Crystal record: Ni7Ga3 (C2/m)

Ni7Ga3 was modelled from Co7Ga3 (C2/m) by replacing Co by Ni.

Structure relaxed by PBEsol in our DFT code. Also run on that structure: GAM (VASP). Relaxed separately: the hybrid HSE06 (our DFT code) and the machine-learned potential MACE-MPA-0.

Computing times, on virtual CPUs of a shared AMD EPYC server
Method | k-points | One run
PBEsol (our DFT code) | 8×8×6 | 67 s on 1 CPU
GAM (VASP) | 8×8×6 | not given
r2SCAN (VASP) | 8×8×6 | not given
HSE06 (our DFT code) | 8×8×6 | 63 s on 8 CPUs
MACE-MPA-0 | n/a | under 1 s on 1 CPU
One run is the wall time to compute the 10-atom cell from scratch, at fixed geometry with those k-points, plus any analysis of its bands, orbitals and charges, which differs between methods.

An atom moved by 0.9 Å as the cell relaxed, so its bonds may not be those that it was built with. The cell's proportions changed by 22% as it relaxed. The properties listed below are for a state with no moment on Ni. HSE06 tends to make a metal's bands too wide and its moments too large, so a GGA is often nearer to measurement. GAM is a nonseparable gradient functional of the Minnesota family, made for molecules, including those with transition metals. The density of states is a broadened average over interpolated bands, and can be 20% or more from the value at the Fermi level itself.

data_Ni7Ga3
_symmetry_space_group_name_H-M 'C2/m'
_symmetry_Int_Tables_number 12
_cell_length_a 12.792
_cell_length_b 3.627
_cell_length_c 4.992
_cell_angle_alpha 90
_cell_angle_beta 105.49
_cell_angle_gamma 90
loop_
_atom_site_label
_atom_site_fract_x
_atom_site_fract_y
_atom_site_fract_z
Ni1 0 0 0
Ni2 0.2022 0 0.6163
Ni3 0.597 0 0.3173
Ni4 0.3951 0 0.179
Ga1 0 0 0.5
Ga2 0.1938 0 0.126

Property | PBEsol | HSE06 | MACE-MPA-0 | GAM
Formation energy (eV/atom) | −0.356 | −0.305 | −0.321 | n/a
Volume per atom (Å³) | 11.16 | 11.29 | 11.65 | n/a
Bulk modulus (GPa) | 200 | n/a | 170 | n/a
Density of states at E_F (states/eV per atom) | 0.73 | 0.29 | n/a | 0.66
Shear modulus (GPa) | 77 | n/a | 68 | n/a
Debye temperature from elasticity (K) | 431 | n/a | 407 | n/a
Highest phonon at Γ (cm⁻¹) | 290 | n/a | 253 | n/a

It has no band gap in PBEsol, and the states at the Fermi level are mainly Ni d. It has none in HSE06 either.

At 0 K, PBEsol finds no imaginary vibration at the zone centre.